Relaxed structures: AuCu

In AuCu, one Au atom in 16 was replaced by Ag, Cd or Pt. All runs used one cell of 32 atoms, in which the atoms and the lattice relaxed.

Ag substituting for Au in AuCu (P4/mmm), 1 in 16, relaxed in r2SCAN:
{"group": "I4/mmm", "cell": {"a": 8.116, "c": 14.102}, "sites": [["Ag", "2b", 0, 0, 0.5], ["Au", "2a", 0, 0, 0], ["Au", "4c", 0, 0.5, 0], ["Au", "4d", 0, 0.5, 0.25], ["Au", "4e", 0, 0, 0.2522], ["Au", "8f", 0.25, 0.25, 0.25], ["Au", "8h", 0.2489, 0.2489, 0.5], ["Cu", "16n", 0, 0.2488, 0.125], ["Cu", "16n", 0, 0.2516, 0.3749]]}

Ag substituting for Au in AuCu (P4/mmm), 1 in 16, relaxed in PBEsol:
{"group": "I4/mmm", "cell": {"a": 8.036, "c": 14.062}, "sites": [["Ag", "2b", 0, 0, 0.5], ["Au", "2a", 0, 0, 0], ["Au", "4c", 0, 0.5, 0], ["Au", "4d", 0, 0.5, 0.25], ["Au", "4e", 0, 0, 0.2516], ["Au", "8f", 0.25, 0.25, 0.25], ["Au", "8h", 0.249, 0.249, 0.5], ["Cu", "16n", 0, 0.2491, 0.125], ["Cu", "16n", 0, 0.251, 0.375]]}

Ag substituting for Au in AuCu (P4/mmm), 1 in 16, relaxed in r2SCAN+SOC:
{"group": "I4/mmm", "cell": {"a": 8.088, "c": 14.108}, "sites": [["Ag", "2b", 0, 0, 0.5], ["Au", "2a", 0, 0, 0], ["Au", "4c", 0, 0.5, 0], ["Au", "4d", 0, 0.5, 0.25], ["Au", "4e", 0, 0, 0.2523], ["Au", "8f", 0.25, 0.25, 0.25], ["Au", "8h", 0.2491, 0.2491, 0.5], ["Cu", "16n", 0, 0.2487, 0.1251], ["Cu", "16n", 0, 0.2518, 0.3749]]}

Ag substituting for Au in AuCu (P4/mmm), 1 in 16, relaxed in HSE06:
{"group": "I4/mmm", "cell": {"a": 8.136, "c": 14.305}, "sites": [["Ag", "2b", 0, 0, 0.5], ["Au", "2a", 0, 0, 0], ["Au", "4c", 0, 0.5, 0], ["Au", "4d", 0, 0.5, 0.25], ["Au", "4e", 0, 0, 0.2518], ["Au", "8f", 0.25, 0.25, 0.25], ["Au", "8h", 0.2494, 0.2494, 0.5], ["Cu", "16n", 0, 0.249, 0.1251], ["Cu", "16n", 0, 0.2515, 0.3749]]}

Cd substituting for Au in AuCu (P4/mmm), 1 in 16, relaxed in r2SCAN:
{"group": "I4/mmm", "cell": {"a": 8.202, "c": 13.87}, "sites": [["Au", "2a", 0, 0, 0], ["Au", "4c", 0, 0.5, 0], ["Au", "4d", 0, 0.5, 0.25], ["Au", "4e", 0, 0, 0.253], ["Au", "8f", 0.25, 0.25, 0.25], ["Au", "8h", 0.249, 0.249, 0.5], ["Cd", "2b", 0, 0, 0.5], ["Cu", "16n", 0, 0.2483, 0.1252], ["Cu", "16n", 0, 0.2542, 0.374]]}

Cd substituting for Au in AuCu (P4/mmm), 1 in 16, relaxed in PBEsol:
{"group": "I4/mmm", "cell": {"a": 8.103, "c": 13.893}, "sites": [["Au", "2a", 0, 0, 0], ["Au", "4c", 0, 0.5, 0], ["Au", "4d", 0, 0.5, 0.25], ["Au", "4e", 0, 0, 0.2523], ["Au", "8f", 0.25, 0.25, 0.25], ["Au", "8h", 0.2495, 0.2495, 0.5], ["Cd", "2b", 0, 0, 0.5], ["Cu", "16n", 0, 0.2487, 0.1252], ["Cu", "16n", 0, 0.2536, 0.3741]]}

Cd substituting for Au in AuCu (P4/mmm), 1 in 16, relaxed in r2SCAN+SOC:
{"group": "I4/mmm", "cell": {"a": 8.134, "c": 14.015}, "sites": [["Au", "2a", 0, 0, 0], ["Au", "4c", 0, 0.5, 0], ["Au", "4d", 0, 0.5, 0.25], ["Au", "4e", 0, 0, 0.2531], ["Au", "8f", 0.25, 0.25, 0.25], ["Au", "8h", 0.2493, 0.2493, 0.5], ["Cd", "2b", 0, 0, 0.5], ["Cu", "16n", 0, 0.2482, 0.1253], ["Cu", "16n", 0, 0.2543, 0.3741]]}

Cd substituting for Au in AuCu (P4/mmm), 1 in 16, relaxed in HSE06:
{"group": "I4/mmm", "cell": {"a": 8.147, "c": 14.344}, "sites": [["Au", "2a", 0, 0, 0], ["Au", "4c", 0, 0.5, 0], ["Au", "4d", 0, 0.5, 0.25], ["Au", "4e", 0, 0, 0.2527], ["Au", "8f", 0.25, 0.25, 0.25], ["Au", "8h", 0.2496, 0.2496, 0.5], ["Cd", "2b", 0, 0, 0.5], ["Cu", "16n", 0, 0.2483, 0.1253], ["Cu", "16n", 0, 0.2542, 0.374]]}

Pt substituting for Au in AuCu (P4/mmm), 1 in 16, relaxed in r2SCAN:
{"group": "I4/mmm", "cell": {"a": 8.07, "c": 14.202}, "sites": [["Au", "2a", 0, 0, 0], ["Au", "4c", 0, 0.5, 0], ["Au", "4d", 0, 0.5, 0.25], ["Au", "4e", 0, 0, 0.2481], ["Au", "8f", 0.25, 0.25, 0.25], ["Au", "8h", 0.2485, 0.2485, 0.5], ["Cu", "16n", 0, 0.2463, 0.3756], ["Cu", "16n", 0, 0.2509, 0.1245], ["Pt", "2b", 0, 0, 0.5]]}

Pt substituting for Au in AuCu (P4/mmm), 1 in 16, relaxed in PBEsol:
{"group": "I4/mmm", "cell": {"a": 7.968, "c": 14.243}, "sites": [["Au", "2a", 0, 0, 0], ["Au", "4c", 0, 0.5, 0], ["Au", "4d", 0, 0.5, 0.25], ["Au", "4e", 0, 0, 0.2485], ["Au", "8f", 0.25, 0.25, 0.25], ["Au", "8h", 0.2487, 0.2487, 0.5], ["Cu", "16n", 0, 0.2467, 0.3755], ["Cu", "16n", 0, 0.2507, 0.1246], ["Pt", "2b", 0, 0, 0.5]]}

Pt substituting for Au in AuCu (P4/mmm), 1 in 16, relaxed in r2SCAN+SOC:
{"group": "I4/mmm", "cell": {"a": 8.023, "c": 14.274}, "sites": [["Au", "2a", 0, 0, 0], ["Au", "4c", 0, 0.5, 0], ["Au", "4d", 0, 0.5, 0.25], ["Au", "4e", 0, 0, 0.2483], ["Au", "8f", 0.25, 0.25, 0.25], ["Au", "8h", 0.2486, 0.2486, 0.5], ["Cu", "16n", 0, 0.2465, 0.3755], ["Cu", "16n", 0, 0.2508, 0.1246], ["Pt", "2b", 0, 0, 0.5]]}

Pt substituting for Au in AuCu (P4/mmm), 1 in 16, relaxed in HSE06:
{"group": "I4/mmm", "cell": {"a": 8.062, "c": 14.484}, "sites": [["Au", "2a", 0, 0, 0], ["Au", "4c", 0, 0.5, 0], ["Au", "4d", 0, 0.5, 0.25], ["Au", "4e", 0, 0, 0.2484], ["Au", "8f", 0.25, 0.25, 0.25], ["Au", "8h", 0.2485, 0.2485, 0.5], ["Cu", "16n", 0, 0.2461, 0.3757], ["Cu", "16n", 0, 0.2508, 0.1245], ["Pt", "2b", 0, 0, 0.5]]}
